Relaxed structures: Ta3MnRu2

In Ta3MnRu2, a fraction x of the Ta atoms was replaced by Mo. Every composition used one cell of 12 atoms with 6 of these sites, and the atoms and the lattice relaxed.

Ta3MnRu2 (P4/mmm), relaxed in PBEsol:
{"group": "P4/mmm", "cell": {"a": 3.032, "c": 9.76}, "sites": [["Mn", "1d", 0.5, 0.5, 0.5], ["Ru", "2h", 0.5, 0.5, 0.1812], ["Ta", "1a", 0, 0, 0], ["Ta", "2g", 0, 0, 0.3445]]}

Ta2MoMnRu2 (I4mm), unstable to distortion according to a learned potential, relaxed in PBEsol:
{"group": "I4mm", "cell": {"a": 4.212, "c": 19.82}, "sites": [["Mn", "4b", 0, 0.5, 0.2494], ["Mo", "2a", 0, 0, 0.0001], ["Mo", "2a", 0, 0, 0.676], ["Ru", "4b", 0, 0.5, 0.0925], ["Ru", "4b", 0, 0.5, 0.4075], ["Ta", "2a", 0, 0, 0.1718], ["Ta", "2a", 0, 0, 0.3268], ["Ta", "2a", 0, 0, 0.4996], ["Ta", "2a", 0, 0, 0.827]]}

TaMo2MnRu2 (I4/mmm), unstable to distortion according to a learned potential, relaxed in PBEsol:
{"group": "I4/mmm", "cell": {"a": 4.097, "c": 20.424}, "sites": [["Mn", "4d", 0, 0.5, 0.25], ["Mo", "2a", 0, 0, 0], ["Mo", "2b", 0, 0, 0.5], ["Mo", "4e", 0, 0, 0.178], ["Ru", "8g", 0, 0.5, 0.0891], ["Ta", "4e", 0, 0, 0.3291]]}

TaMo5Mn2Ru4 (I4mm), unstable to distortion according to a learned potential, relaxed in PBEsol:
{"group": "I4mm", "cell": {"a": 3.99, "c": 21.225}, "sites": [["Mn", "4b", 0, 0.5, 0.245], ["Mo", "2a", 0, 0, 0.0019], ["Mo", "2a", 0, 0, 0.1758], ["Mo", "2a", 0, 0, 0.5001], ["Mo", "2a", 0, 0, 0.674], ["Mo", "2a", 0, 0, 0.8242], ["Ru", "4b", 0, 0.5, 0.0886], ["Ru", "4b", 0, 0.5, 0.4147], ["Ta", "2a", 0, 0, 0.3274]]}

Mo3MnRu2 (P4/mmm), spin-polarized, relaxed in r2SCAN:
{"group": "P4/mmm", "cell": {"a": 2.754, "c": 11.592}, "sites": [["Mn", "1d", 0.5, 0.5, 0.5], ["Mo", "1a", 0, 0, 0], ["Mo", "2g", 0, 0, 0.328], ["Ru", "2h", 0.5, 0.5, 0.1685]]}

Mo3MnRu2 (P4/mmm), spin-polarized, relaxed in PBEsol:
{"group": "P4/mmm", "cell": {"a": 2.755, "c": 10.968}, "sites": [["Mn", "1d", 0.5, 0.5, 0.5], ["Mo", "1a", 0, 0, 0], ["Mo", "2g", 0, 0, 0.3468], ["Ru", "2h", 0.5, 0.5, 0.1734]]}
